HfTiFe4Al2 (P4/nmm)

This crystal was derived from TiFe2Al (Fm-3m) by making a 2 + 2 superlattice of Ti and Hf (001) planes.

Method
VASP relaxed the cell in PBEsol, with PBE PAW potentials (Al, Ti_sv, Fe, Hf_pv), a 450 eV cutoff, Gaussian smearing of 0.1 eV. That geometry also served for r2SCAN (GPAW). A copy was also relaxed with the machine-learned potential PET-OMat-S.

Computing times, on virtual CPUs of a shared Intel Xeon server
Method | k-points | One run
PBEsol (VASP) | 8×8×3 | not given
r2SCAN (GPAW) | 8×8×3 | 23 min on 8 CPUs
TASK (VASP) | 8×8×3 | not given
PET-OMat-S | n/a | under 1 s on 1 CPU
PBEsol+DMFT (w2dynamics) | 8×8×4 | not given
One run is the wall time to compute the 16-atom cell from scratch, at fixed geometry with those k-points, plus any analysis of its bands, orbitals and charges, which differs between methods. DMFT's k-points and times are for primitive cells, which can have fewer atoms, and one run covers its bands and all the iterations of its loop.

Bulk HfTiFe4Al2 (2 + 2 superlattice) was computed with parallel spins. At its relaxed geometry under PBEsol, one antiparallel start ends about 15 meV per magnetic atom higher, and no other order was tried.

Structure
The crystal is tetragonal (P4/nmm). Its primitive cell in extended XYZ format, in Å:
16
Lattice="0 -4.1381 0 -4.1381 0 0 0 0 -11.7037" pbc="T T T"
Al -2.069 -2.069 -0.051
Al -2.069 -2.069 -5.799
Al 0 0 -2.979
Al 0 0 -8.727
Hf 0 0 -0.035
Hf -2.069 -2.069 -8.742
Ti 0 0 -5.822
Ti -2.069 -2.069 -2.956
Fe -2.069 0 -10.241
Fe -2.069 0 -4.389
Fe 0 -2.069 -1.567
Fe 0 -2.069 -7.211
Fe 0 -2.069 -10.241
Fe 0 -2.069 -4.389
Fe -2.069 0 -1.567
Fe -2.069 0 -7.211

Stability
At 0 K, PET-OMat-S finds no imaginary vibration in a supercell of 64 atoms.

Properties
Property | Method and value
Formation energy (eV/atom) | PBEsol gives −0.456, PET-OMat-S gives −0.397
Spin moment per atom (μB) | PBEsol gives 0.22, r2SCAN gives 0.24
Volume per atom (Å³) | PBEsol gives 12.53, PET-OMat-S gives 12.96
Bulk modulus (GPa) | PET-OMat-S gives 162

It has no band gap in PBEsol, and the states at the Fermi level are mainly Fe d. Dynamical mean-field theory (PBEsol+DMFT in w2dynamics; U = 6.6 eV and J = 0.82 eV on Fe d; U = 3.7 eV and J = 0.57 eV on Ti d) describes the paramagnet at 600 K. Such results depend on U and J. The paramagnet is a Fermi liquid. It has a mass enhancement of 1.5 and no large unscreened d moment.